Relaxed structures: GaVO4

In GaVO4, every O atom was replaced by S or Se. Each began in the structure of GaVO4, and the atoms and the lattice relaxed within its symmetry.

GaVO4 (Pnc2), relaxed in PBEsol (our DFT code):
{"group": "Pnc2", "cell": {"a": 4.773, "b": 4.403, "c": 5.567}, "sites": [["Ga", "2a", 0, 0, 0.9994], ["O", "4c", 0.1861, 0.2181, 0.2765], ["O", "4c", 0.3411, 0.7429, 0.5417], ["V", "2b", 0.5, 0, 0.3535]]}

GaVO4 (Pnc2), relaxed in HSE06 (our DFT code):
{"group": "Pnc2", "cell": {"a": 4.75, "b": 4.403, "c": 5.583}, "sites": [["Ga", "2a", 0, 0, 0.9997], ["O", "4c", 0.1883, 0.2166, 0.2768], ["O", "4c", 0.3401, 0.7457, 0.5394], ["V", "2b", 0.5, 0, 0.3571]]}

GaVO4 (Pnc2), relaxed in LDA (CP2K):
{"group": "Pnc2", "cell": {"a": 4.754, "b": 4.367, "c": 5.514}, "sites": [["Ga", "2a", 0, 0, 0.9985], ["O", "4c", 0.1859, 0.2183, 0.2762], ["O", "4c", 0.3422, 0.7422, 0.5434], ["V", "2b", 0.5, 0, 0.3516]]}

GaVS4 (Pnc2), relaxed in r2SCAN (our DFT code):
{"group": "Pnc2", "cell": {"a": 6.009, "b": 5.196, "c": 6.868}, "sites": [["Ga", "2a", 0, 0, 0.0242], ["S", "4c", 0.1916, 0.249, 0.2749], ["S", "4c", 0.3353, 0.7442, 0.0562], ["V", "2b", 0.5, 0, 0.3029]]}

GaVS4 (Pnc2), relaxed in HSE06 (our DFT code):
{"group": "Pnc2", "cell": {"a": 5.933, "b": 5.322, "c": 6.922}, "sites": [["Ga", "2a", 0, 0, 0.0355], ["S", "4c", 0.1953, 0.2403, 0.2851], ["S", "4c", 0.3287, 0.7468, 0.0582], ["V", "2b", 0.5, 0, 0.2673]]}

GaVS4 (Pnc2), relaxed in LDA (CP2K):
{"group": "Pnc2", "cell": {"a": 6.002, "b": 4.989, "c": 6.746}, "sites": [["Ga", "2a", 0, 0, 0.0282], ["S", "4c", 0.1987, 0.235, 0.7704], ["S", "4c", 0.3343, 0.733, 0.0601], ["V", "2b", 0.5, 0, 0.3]]}

GaVSe4 (Pnc2), relaxed in r2SCAN (our DFT code):
{"group": "Pnc2", "cell": {"a": 6.373, "b": 5.435, "c": 7.259}, "sites": [["Ga", "2a", 0, 0, 0.0269], ["Se", "4c", 0.1945, 0.2449, 0.7728], ["Se", "4c", 0.3349, 0.7402, 0.0573], ["V", "2b", 0.5, 0, 0.3022]]}

GaVSe4 (Pnc2), relaxed in HSE06 (our DFT code):
{"group": "Pnc2", "cell": {"a": 6.347, "b": 5.405, "c": 7.212}, "sites": [["Ga", "2a", 0, 0, 0.0275], ["Se", "4c", 0.1977, 0.2451, 0.7719], ["Se", "4c", 0.3359, 0.7397, 0.0574], ["V", "2b", 0.5, 0, 0.3031]]}

GaVSe4 (Pnc2), relaxed in LDA (CP2K):
{"group": "Pnc2", "cell": {"a": 6.395, "b": 5.219, "c": 7.148}, "sites": [["Ga", "2a", 0, 0, 0.0309], ["Se", "4c", 0.202, 0.2298, 0.7694], ["Se", "4c", 0.3348, 0.7323, 0.0599], ["V", "2b", 0.5, 0, 0.2998]]}
